Cubic Pd3PtCu4 from first principles

This crystal was derived from PdCu (Pm-3m) by replacing 25% of the Pd by Pt in an ordered pattern.

How was it computed?
Our DFT code relaxed the cell in r2SCAN, with our DFT code's soft PAW datasets, plane waves to 500 eV, Gaussian smearing of 0.1 eV. That geometry also served for the hybrid HSE06 (our DFT code) and RPA@r2SCAN (VASP). A copy was also relaxed with PBEsol (our DFT code).

Computing times, on virtual CPUs of a shared AMD EPYC server
Method | k-points | One run
r2SCAN (our DFT code) | 9×9×9 | 39 s on 1 CPU
r2SCAN (VASP) | 9×9×9 | not given
PBEsol (our DFT code) | 9×9×9 | 28 s on 1 CPU
r2SCAN+SOC (our DFT code) | 9×9×9 | 71 s on 1 CPU
HSE06 (our DFT code) | 7×7×7 | 38 s on 8 CPUs
HSE12s (our DFT code) | 7×7×7 | 36 s on 8 CPUs
RPA@r2SCAN (VASP) | n/a | not given
One run is the wall time to compute the 8-atom cell from scratch, at fixed geometry with those k-points, plus any analysis of its bands, orbitals and charges, which differs between methods. The RPA's time for a cell covers about twenty starts of its program, on the primitive cell and several k-meshes, which count as one run.

The RPA's numerical error is about 5 meV per atom in a crystal with a clear gap and 15 in one without, or at times three times that, so it doesn't resolve smaller differences. HSE06 tends to make a metal's bands too wide and its moments too large, so a GGA is often nearer to measurement. The density of states is a broadened average over interpolated bands, and can be 20% or more from the value at the Fermi level itself. A review of the runs doubts the density of states, as the average over energy may be far from the value at the Fermi level itself, and can even change the other way.

Where are the atoms?
The crystal is cubic (Im-3m). Its primitive cell in POSCAR format:
Pd3PtCu4
1.0
2.9825 2.9825 2.9825
-2.9825 2.9825 -2.9825
-2.9825 -2.9825 2.9825
Cu Pt Pd
4 1 3
Direct
0.5 0 0
0.5 0.5 0.5
0 0 0.5
0 0.5 0
0 0 0
0 0.5 0.5
0.5 0 0.5
0.5 0.5 0

What does the calculation predict?
Property | Method and value
Formation energy (eV/atom) | r2SCAN gives −0.137, PBEsol gives −0.108, RPA@r2SCAN gives −0.181
Volume per atom (Å³) | r2SCAN gives 13.27, PBEsol gives 13.04
Bulk modulus (GPa) | PBEsol gives 195
Density of states within 0.4 eV of E_F (states/eV per atom) | r2SCAN gives 1.09, HSE06 gives 0.61, PBEsol gives 1.16
Shear modulus (GPa) | PBEsol gives 50

It has no band gap in r2SCAN, and the states at the Fermi level are mainly Pd d and Cu d. It has none in HSE06 or HSE12s either.

What is known of its stability?
At 0 K, PBEsol finds no imaginary vibration at the zone centre. Its r2SCAN energy of mixing from PdCu and PtCu in the Pm-3m structure is −11 meV/atom. In RPA@r2SCAN (VASP), at the r2SCAN geometry, this crystal's energy of mixing from PdCu and PtCu in the Pm-3m structure is −28.7 meV/atom.